Relaxed structures: CsInTe2

In CsInTe2, every Cs atom was replaced by K or Tl. Each began in the structure of CsInTe2, and the atoms and the lattice relaxed within its symmetry.

CsInTe2 (I-4m2), relaxed in r2SCAN (VASP):
{"group": "I-4m2", "cell": {"a": 4.492, "c": 16.178}, "sites": [["Cs", "2a", 0, 0, 0], ["In", "2c", 0, 0.5, 0.25], ["Te", "4e", 0, 0, 0.3561]]}

CsInTe2 (I-4m2), relaxed in PBEsol (VASP):
{"group": "I-4m2", "cell": {"a": 4.445, "c": 15.766}, "sites": [["Cs", "2a", 0, 0, 0], ["In", "2c", 0, 0.5, 0.25], ["Te", "4e", 0, 0, 0.3593]]}

CsInTe2 (I-4m2), relaxed in vdW-DF3-opt1 (Quantum ESPRESSO):
{"group": "I-4m2", "cell": {"a": 4.445, "c": 15.687}, "sites": [["Cs", "2a", 0, 0, 0], ["In", "2c", 0, 0.5, 0.25], ["Te", "4e", 0, 0, 0.3606]]}

KInTe2 (I-4m2), relaxed in r2SCAN (VASP):
{"group": "I-4m2", "cell": {"a": 4.39, "c": 15.296}, "sites": [["In", "2c", 0, 0.5, 0.25], ["K", "2a", 0, 0, 0], ["Te", "4e", 0, 0, 0.3655]]}

KInTe2 (I-4m2), relaxed in PBEsol (VASP):
{"group": "I-4m2", "cell": {"a": 4.359, "c": 14.968}, "sites": [["In", "2c", 0, 0.5, 0.25], ["K", "2a", 0, 0, 0], ["Te", "4e", 0, 0, 0.3683]]}

KInTe2 (I-4m2), relaxed in vdW-DF3-opt1 (Quantum ESPRESSO):
{"group": "I-4m2", "cell": {"a": 4.346, "c": 14.931}, "sites": [["In", "2c", 0, 0.5, 0.25], ["K", "2a", 0, 0, 0], ["Te", "4e", 0, 0, 0.3697]]}

TlInTe2 (I-4m2), relaxed in r2SCAN (VASP):
{"group": "I-4m2", "cell": {"a": 4.344, "c": 15.157}, "sites": [["In", "2c", 0, 0.5, 0.25], ["Te", "4e", 0, 0, 0.3684], ["Tl", "2a", 0, 0, 0]]}

TlInTe2 (I-4m2), relaxed in PBEsol (VASP):
{"group": "I-4m2", "cell": {"a": 4.281, "c": 14.773}, "sites": [["In", "2c", 0, 0.5, 0.25], ["Te", "4e", 0, 0, 0.3731], ["Tl", "2a", 0, 0, 0]]}

TlInTe2 (I-4m2), relaxed in vdW-DF3-opt1 (Quantum ESPRESSO):
{"group": "I-4m2", "cell": {"a": 4.295, "c": 14.854}, "sites": [["In", "2c", 0, 0.5, 0.25], ["Te", "4e", 0, 0, 0.3726], ["Tl", "2a", 0, 0, 0]]}

TlInTe2 (I-4m2), held on the lattice of CsInTe2, relaxed in r2SCAN (VASP):
{"group": "I-4m2", "cell": {"a": 4.492, "c": 16.179}, "sites": [["In", "2c", 0, 0.5, 0.25], ["Te", "4e", 0, 0, 0.3607], ["Tl", "2a", 0, 0, 0]]}

TlInTe2 (I-4m2), held on the lattice of CsInTe2, relaxed in PBEsol (VASP):
{"group": "I-4m2", "cell": {"a": 4.445, "c": 15.765}, "sites": [["In", "2c", 0, 0.5, 0.25], ["Te", "4e", 0, 0, 0.3649], ["Tl", "2a", 0, 0, 0]]}

TlInTe2 (I-4m2), held on the lattice of CsInTe2, relaxed in vdW-DF3-opt1 (Quantum ESPRESSO):
{"group": "I-4m2", "cell": {"a": 4.444, "c": 15.692}, "sites": [["In", "2c", 0, 0.5, 0.25], ["Te", "4e", 0, 0, 0.366], ["Tl", "2a", 0, 0, 0]]}
